Relaxed structures: Hf2VN3

The amount of Zr in Hf2VN3 was varied, by putting it in place of one Hf atom (site 1 of 2) in cells of 36 and 12 atoms. In each cell the atoms and the lattice relaxed.

Hf2VN3 (P-3m1), relaxed in LDA (Quantum ESPRESSO):
{"group": "P-3m1", "cell": {"a": 3.096, "c": 14.767}, "sites": [["Hf", "2c", 0, 0, 0.2658], ["Hf", "2d", "1/3", "2/3", 0.9106], ["N", "1a", 0, 0, 0], ["N", "1b", 0, 0, 0.5], ["N", "2d", "1/3", "2/3", 0.1789], ["N", "2d", "1/3", "2/3", 0.6479], ["V", "2d", "1/3", "2/3", 0.434]]}

Zr substituting for Hf (site 1 of 2) in Hf2VN3 (P-3m1), 8.33% Zr, relaxed in r2SCAN (VASP):
{"group": "P31m", "cell": {"a": 5.449, "c": 14.935}, "sites": [["Hf", "1a", 0, 0, 0.7355], ["Hf", "2b", "1/3", "2/3", 0.2652], ["Hf", "2b", "1/3", "2/3", 0.7351], ["Hf", "3c", 0, 0.3326, 0.0886], ["Hf", "3c", 0, 0.6672, 0.9111], ["N", "1a", 0, 0, 0.4994], ["N", "1a", 0, 0, 0.9999], ["N", "2b", "1/3", "2/3", 0.5014], ["N", "2b", "1/3", "2/3", 0.9998], ["N", "3c", 0, 0.3337, 0.8215], ["N", "3c", 0, 0.3402, 0.3494], ["N", "3c", 0, 0.6603, 0.1769], ["N", "3c", 0, 0.6673, 0.6525], ["V", "3c", 0, 0.3319, 0.5629], ["V", "3c", 0, 0.6653, 0.4367], ["Zr", "1a", 0, 0, 0.2634]]}

Zr substituting for Hf (site 1 of 2) in Hf2VN3 (P-3m1), 8.33% Zr, relaxed in PBEsol (VASP):
{"group": "P31m", "cell": {"a": 5.402, "c": 14.871}, "sites": [["Hf", "1a", 0, 0, 0.2649], ["Hf", "2b", "1/3", "2/3", 0.2652], ["Hf", "2b", "1/3", "2/3", 0.7348], ["Hf", "3c", 0, 0.333, 0.0893], ["Hf", "3c", 0, 0.6674, 0.9112], ["N", "1a", 0, 0, 0.0002], ["N", "1a", 0, 0, 0.5003], ["N", "2b", "1/3", "2/3", 0.0002], ["N", "2b", "1/3", "2/3", 0.4989], ["N", "3c", 0, 0.3331, 0.3504], ["N", "3c", 0, 0.3382, 0.8228], ["N", "3c", 0, 0.661, 0.648], ["N", "3c", 0, 0.6665, 0.1786], ["V", "3c", 0, 0.3342, 0.5657], ["V", "3c", 0, 0.6679, 0.4344], ["Zr", "1a", 0, 0, 0.7356]]}

Zr substituting for Hf (site 1 of 2) in Hf2VN3 (P-3m1), 25% Zr, relaxed in r2SCAN (VASP) (doubtful):
12
Lattice="0 -2.7271 1.5745 0 2.7271 1.5745 -14.9778 0 0" pbc="T T T"
N -14.969 0 0
Hf -11.011 0 0
N -7.528 0 0
Zr -3.96 0 0
N -12.303 -0.909 1.575
V -8.429 -0.909 1.575
N -5.286 -0.909 1.575
Hf -1.323 -0.909 1.575
Hf -13.634 0.909 1.575
N -9.787 0.909 1.575
V -6.53 0.909 1.575
N -2.596 0.909 1.575

Zr substituting for Hf (site 1 of 2) in Hf2VN3 (P-3m1), 25% Zr, relaxed in PBEsol (VASP):
12
Lattice="0 -2.7001 1.5589 0 2.7001 1.5589 -14.936 0 0" pbc="T T T"
N -14.925 0 0
Hf -10.975 0 0
N -7.502 0 0
Zr -3.954 0 0
N -12.266 -0.9 1.559
V -8.467 -0.9 1.559
N -5.308 -0.9 1.559
Hf -1.319 -0.9 1.559
Hf -13.593 0.9 1.559
N -9.71 0.9 1.559
V -6.467 0.9 1.559
N -2.599 0.9 1.559

Zr substituting for Hf (site 1 of 2) in Hf2VN3 (P-3m1), 25% Zr, relaxed in LDA (Quantum ESPRESSO):
12
Lattice="0 -2.6789 1.5467 0 2.6789 1.5467 -14.8598 0 0" pbc="T T T"
N -14.848 0 0
Hf -10.909 0 0
N -7.458 0 0
Zr -3.945 0 0
N -12.201 -0.893 1.547
V -8.449 -0.893 1.547
N -5.292 -0.893 1.547
Hf -1.31 -0.893 1.547
Hf -13.527 0.893 1.547
N -9.638 0.893 1.547
V -6.418 0.893 1.547
N -2.595 0.893 1.547
